Relaxed structures: AgCl

In AgCl, one Cl atom in 16 (site 2 of 4) was replaced by S or Se. All runs used one cell of 32 atoms, in which the atoms and the lattice relaxed.

AgCl (R3m), relaxed in r2SCAN:
{"group": "R3m", "cell": {"a": 4.27, "c": 40.779}, "sites": [["Ag", "3a", 0, 0, 0.1662], ["Ag", "3a", 0, 0, 0.4162], ["Ag", "3a", 0, 0, 0.5829], ["Ag", "3a", 0, 0, 0.9996], ["Cl", "3a", 0, 0, 0.0637], ["Cl", "3a", 0, 0, 0.2302], ["Cl", "3a", 0, 0, 0.4803], ["Cl", "3a", 0, 0, 0.6469]]}

S substituting for Cl (site 2 of 4) in AgCl (R3m), 1 in 16, spin-polarized, relaxed in r2SCAN:
{"group": "R3m", "cell": {"a": 8.205, "c": 42.346}, "sites": [["Ag", "3a", 0, 0, 0.006], ["Ag", "3a", 0, 0, 0.1585], ["Ag", "3a", 0, 0, 0.4306], ["Ag", "3a", 0, 0, 0.578], ["Ag", "9b", 0.0282, 0.5141, 0.4138], ["Ag", "9b", 0.1676, 0.3353, 0.3332], ["Ag", "9b", 0.1817, 0.3635, 0.5079], ["Ag", "9b", 0.2045, 0.4089, 0.9186], ["Cl", "3a", 0, 0, 0.0651], ["Cl", "3a", 0, 0, 0.4892], ["Cl", "3a", 0, 0, 0.6424], ["Cl", "9b", 0.0094, 0.5047, 0.6433], ["Cl", "9b", 0.0162, 0.5081, 0.4748], ["Cl", "9b", 0.0301, 0.515, 0.0602], ["Cl", "9b", 0.1776, 0.3552, 0.5675], ["S", "3a", 0, 0, 0.2161]]}

S substituting for Cl (site 2 of 4) in AgCl (R3m), 1 in 16, spin-polarized, relaxed in PBEsol:
{"group": "R3m", "cell": {"a": 8.237, "c": 41.014}, "sites": [["Ag", "3a", 0, 0, 0.4201], ["Ag", "3a", 0, 0, 0.5761], ["Ag", "3a", 0, 0, 0.8324], ["Ag", "3a", 0, 0, 0.9957], ["Ag", "9b", 0.0003, 0.5001, 0.001], ["Ag", "9b", 0.0147, 0.5074, 0.8303], ["Ag", "9b", 0.0358, 0.5179, 0.4166], ["Ag", "9b", 0.1734, 0.3469, 0.9181], ["Cl", "3a", 0, 0, 0.3562], ["Cl", "3a", 0, 0, 0.5154], ["Cl", "3a", 0, 0, 0.9348], ["Cl", "9b", 0.0116, 0.5058, 0.7684], ["Cl", "9b", 0.1678, 0.3356, 0.856], ["Cl", "9b", 0.1704, 0.3408, 0.6878], ["Cl", "9b", 0.173, 0.3461, 0.2721], ["S", "3a", 0, 0, 0.7747]]}

Se substituting for Cl (site 2 of 4) in AgCl (R3m), 1 in 16, spin-polarized, relaxed in r2SCAN:
{"group": "R3m", "cell": {"a": 8.216, "c": 41.998}, "sites": [["Ag", "3a", 0, 0, 0.0124], ["Ag", "3a", 0, 0, 0.1492], ["Ag", "3a", 0, 0, 0.4311], ["Ag", "3a", 0, 0, 0.5781], ["Ag", "9b", 0.0061, 0.5031, 0.9972], ["Ag", "9b", 0.0479, 0.524, 0.4126], ["Ag", "9b", 0.1819, 0.3638, 0.5088], ["Ag", "9b", 0.2063, 0.4127, 0.92], ["Cl", "3a", 0, 0, 0.0713], ["Cl", "3a", 0, 0, 0.49], ["Cl", "3a", 0, 0, 0.6434], ["Cl", "9b", 0.0234, 0.5117, 0.6445], ["Cl", "9b", 0.0244, 0.5122, 0.4744], ["Cl", "9b", 0.0359, 0.5179, 0.059], ["Cl", "9b", 0.1778, 0.3556, 0.5688], ["Se", "3a", 0, 0, 0.2125]]}

Se substituting for Cl (site 2 of 4) in AgCl (R3m), 1 in 16, spin-polarized, relaxed in PBEsol:
{"group": "R3m", "cell": {"a": 8.271, "c": 41.007}, "sites": [["Ag", "3a", 0, 0, 0.0075], ["Ag", "3a", 0, 0, 0.164], ["Ag", "3a", 0, 0, 0.4233], ["Ag", "3a", 0, 0, 0.5795], ["Ag", "9b", 0.0189, 0.5095, 0.4145], ["Ag", "9b", 0.167, 0.334, 0.3315], ["Ag", "9b", 0.1732, 0.3464, 0.5027], ["Ag", "9b", 0.1789, 0.3578, 0.9183], ["Cl", "3a", 0, 0, 0.068], ["Cl", "3a", 0, 0, 0.4842], ["Cl", "3a", 0, 0, 0.6435], ["Cl", "9b", 0.0065, 0.5033, 0.4769], ["Cl", "9b", 0.0119, 0.5059, 0.6469], ["Cl", "9b", 0.0137, 0.5069, 0.0608], ["Cl", "9b", 0.1718, 0.3435, 0.5647], ["Se", "3a", 0, 0, 0.2248]]}

Se substituting for Cl (site 2 of 4) in AgCl (R3m), 1 in 16, spin-polarized, relaxed in r2SCAN+D3(BJ):
{"group": "R3m", "cell": {"a": 8.105, "c": 41.411}, "sites": [["Ag", "3a", 0, 0, 0.0157], ["Ag", "3a", 0, 0, 0.1463], ["Ag", "3a", 0, 0, 0.4355], ["Ag", "3a", 0, 0, 0.5777], ["Ag", "9b", 0.0142, 0.5071, 0.9959], ["Ag", "9b", 0.0674, 0.5337, 0.4097], ["Ag", "9b", 0.1907, 0.3814, 0.5099], ["Ag", "9b", 0.2097, 0.4193, 0.9204], ["Cl", "3a", 0, 0, 0.0743], ["Cl", "3a", 0, 0, 0.4946], ["Cl", "3a", 0, 0, 0.6443], ["Cl", "9b", 0.0278, 0.5139, 0.4725], ["Cl", "9b", 0.0335, 0.5168, 0.6445], ["Cl", "9b", 0.0497, 0.5248, 0.0587], ["Cl", "9b", 0.1796, 0.3592, 0.5701], ["Se", "3a", 0, 0, 0.2106]]}
